Relaxed structures: ThTlCuSe3

In ThTlCuSe3, every Cu atom was replaced by Li or Au. Each began in the structure of ThTlCuSe3, and the atoms and the lattice relaxed within its symmetry.

ThTlCuSe3 (Cmcm), relaxed in r2SCAN (VASP):
{"group": "Cmcm", "cell": {"a": 4.197, "b": 14.534, "c": 10.939}, "sites": [["Cu", "4c", 0, 0.4681, 0.25], ["Se", "4c", 0, 0.0671, 0.25], ["Se", "8f", 0, 0.3706, 0.0676], ["Th", "4a", 0, 0, 0], ["Tl", "4c", 0, 0.251, 0.75]]}

ThTlCuSe3 (Cmcm), relaxed in PBEsol (VASP):
{"group": "Cmcm", "cell": {"a": 4.124, "b": 14.286, "c": 10.759}, "sites": [["Cu", "4c", 0, 0.47, 0.25], ["Se", "4c", 0, 0.0707, 0.25], ["Se", "8f", 0, 0.3679, 0.0686], ["Th", "4a", 0, 0, 0], ["Tl", "4c", 0, 0.2489, 0.75]]}

ThTlLiSe3 (Cmcm), relaxed in PBEsol (VASP):
{"group": "Cmcm", "cell": {"a": 4.28, "b": 13.69, "c": 11.094}, "sites": [["Li", "4c", 0, 0.4606, 0.25], ["Se", "4c", 0, 0.0634, 0.25], ["Se", "8f", 0, 0.3658, 0.0559], ["Th", "4a", 0, 0, 0], ["Tl", "4c", 0, 0.2567, 0.75]]}
